Relaxed structures: Ni3Sn

Superlattices of Ni3Sn and Pd3Sn were built with (100) interfaces. Each has n planes of Ni and then n of Pd, and n was varied. Each stands free: its atoms and lattice relaxed, so the two kinds of layer share one in-plane lattice. The two pure crystals are given unstrained, in the same structure.

Ni3Pd3Sn2 (Pmm2), 1 + 1 superlattice, relaxed in r2SCAN (VASP):
{"group": "Pmm2", "cell": {"a": 4.398, "b": 5.606, "c": 4.698}, "sites": [["Ni", "1a", 0, 0, 0.8173], ["Ni", "2g", 0, 0.2395, 0.3213], ["Pd", "1d", 0.5, 0.5, 0.1884], ["Pd", "2h", 0.5, 0.2434, 0.677], ["Sn", "1b", 0, 0.5, 0.8191], ["Sn", "1c", 0.5, 0, 0.1785]]}

Ni3Pd3Sn2 (Pmm2), 1 + 1 superlattice, relaxed in PBEsol (VASP):
{"group": "Pmm2", "cell": {"a": 4.368, "b": 5.559, "c": 4.681}, "sites": [["Ni", "1a", 0, 0, 0.8165], ["Ni", "2g", 0, 0.241, 0.3237], ["Pd", "1d", 0.5, 0.5, 0.1878], ["Pd", "2h", 0.5, 0.2437, 0.6751], ["Sn", "1b", 0, 0.5, 0.8219], ["Sn", "1c", 0.5, 0, 0.1762]]}

Ni3Pd3Sn2 (P21/m), 2 + 2 superlattice, relaxed in PBEsol (VASP):
{"group": "P2_1/m", "cell": {"a": 4.677, "b": 5.544, "c": 8.759, "beta": 91.0}, "sites": [["Ni", "2e", 0.1957, 0.75, 0.8851], ["Ni", "4f", 0.34, 0.5025, 0.1162], ["Pd", "2e", 0.1972, 0.75, 0.359], ["Pd", "4f", 0.3073, 0.5027, 0.6299], ["Sn", "2e", 0.1679, 0.25, 0.8882], ["Sn", "2e", 0.1919, 0.25, 0.3581]]}

Pd3Sn (Pmmn), relaxed in r2SCAN (VASP):
{"group": "Pmmn", "origin": 2, "cell": {"a": 4.632, "b": 5.769, "c": 4.811}, "sites": [["Pd", "2a", 0.25, 0.25, 0.185], ["Pd", "4e", 0.25, 0.5006, 0.6848], ["Sn", "2b", 0.25, 0.75, 0.188]]}
